K3Au2Br (P4/mmm)

This crystal was modelled from Cs3Au2Br (P4/mmm) by replacing Cs by K.

The geometry is from r2SCAN (VASP, 450 eV cutoff) under symmetry constraints. Single-point runs followed with the hybrid HSE06 (VASP). Values from PBEsol (VASP) and the machine-learned potential MACE-MPA-0 follow a separate relaxation.

Computing times, on virtual CPUs of a shared Intel Xeon server
Method | k-points | One run
r2SCAN (VASP) | 6×6×2 | not given
r2SCAN (GPAW) | 6×6×2 | 11 min on 6 CPUs
PBEsol (VASP) | 6×6×2 | not given
LAK (VASP) | 6×6×2 | not given
HSE12 (VASP) | 3×3×1 | not given
HSE06 (VASP) | 10×10×4 | not given
MACE-MPA-0 | n/a | under 1 s on 1 CPU
One run is the wall time to compute the 6-atom cell from scratch, at fixed geometry with those k-points, plus any analysis of its bands, orbitals and charges, which differs between methods. HSE06 (VASP) takes its exact exchange from every second k-point along each axis.

The formation energy's elemental references include the Br2 molecule.

data_K3Au2Br
_symmetry_space_group_name_H-M 'P4/mmm'
_symmetry_Int_Tables_number 123
_cell_length_a 3.945
_cell_length_b 3.945
_cell_length_c 11.898
_cell_angle_alpha 90
_cell_angle_beta 90
_cell_angle_gamma 90
loop_
_atom_site_label
_atom_site_fract_x
_atom_site_fract_y
_atom_site_fract_z
Br1 0.5 0.5 0.5
K1 0 0 0
K2 0 0 0.3354
Au1 0.5 0.5 0.1619

Band gap (eV): r2SCAN gives 0.66, HSE06 gives 0.49, PBEsol gives 0.20
Formation energy (eV/atom): r2SCAN gives −0.876, PBEsol gives −0.667, MACE-MPA-0 gives −0.800
Volume per atom (Å³): r2SCAN gives 30.86, PBEsol gives 29.76, MACE-MPA-0 gives 32.29
Bulk modulus (GPa): PBEsol gives 18, MACE-MPA-0 gives 14
Harmonic-mean electron mass (m_e): r2SCAN gives 0.323
Harmonic-mean hole mass (m_e): r2SCAN gives 0.26
Shear modulus (GPa): PBEsol gives 11, MACE-MPA-0 gives 10
Debye temperature from elasticity (K): PBEsol gives 148, MACE-MPA-0 gives 144

In r2SCAN the gap is indirect; the valence edge is mainly Au s; the conduction edge is mainly Au p. HLE16 in the program VASP disagrees on the band gap, giving 1.36 eV.

At 0 K, r2SCAN finds no imaginary vibration at the zone centre.